Monoclinic Hf2TiIrO8 from first principles

The starting structure is that of IrO2 (P4_2/mnm), with 1/2 of the Ir replaced by Hf and 1/4 of the Ir replaced by Ti in one ordered arrangement.

How was it computed?
VASP relaxed the cell in r2SCAN, with PBE PAW potentials (O, Ti_sv, Hf_pv, Ir), a 520 eV cutoff, Gaussian smearing of 0.1 eV. A copy was also relaxed with PBEsol (VASP) and the machine-learned potential MACE-MPA-0.

Computing times, on virtual CPUs of a shared AMD EPYC server
Method | k-points | One run
r2SCAN (VASP) | 6×6×6 | not given
r2SCAN (GPAW) | 6×6×6 | 11 min on 8 CPUs
PBEsol (VASP) | 6×6×6 | not given
HSE06 (VASP) | 3×3×4 | not given
MACE-MPA-0 | n/a | under 1 s on 1 CPU
One run is the wall time to compute the 12-atom cell from scratch, at fixed geometry with those k-points, plus any analysis of its bands, orbitals and charges, which differs between methods.

r2SCAN tends to overstate a metal's moments. r2SCAN often misses the gap of magnetic compounds like this one. The spins were started parallel, and another order may lie lower.

Where are the atoms?
data_Hf2TiIrO8
_symmetry_space_group_name_H-M 'C2/m'
_symmetry_Int_Tables_number 12
_cell_length_a 9.402
_cell_length_b 6.297
_cell_length_c 4.702
_cell_angle_alpha 90
_cell_angle_beta 90.58
_cell_angle_gamma 90
loop_
_atom_site_label
_atom_site_fract_x
_atom_site_fract_y
_atom_site_fract_z
O1 0.651 0 0.298
O2 0.4061 0.2426 0.1892
O3 0.1485 0 0.2991
Ti1 0 0.5 0
Hf1 0.25 0.25 0.5
Ir1 0 0 0

What is known of its stability?
At 0 K, MACE-MPA-0 finds it unstable, with imaginary vibration at the zone centre (down to 53i cm⁻¹).

What does the calculation predict?
Formation energy (eV/atom): r2SCAN gives −2.927, PBEsol gives −2.721, MACE-MPA-0 gives −2.783
Spin moment per atom (μB): r2SCAN gives 0.08, PBEsol gives 0.08
Volume per atom (Å³): r2SCAN gives 11.60, PBEsol gives 11.50, MACE-MPA-0 gives 11.93
Bulk modulus (GPa): MACE-MPA-0 gives 216

It has no band gap in r2SCAN, and the states at the Fermi level are mainly Ir d and O p.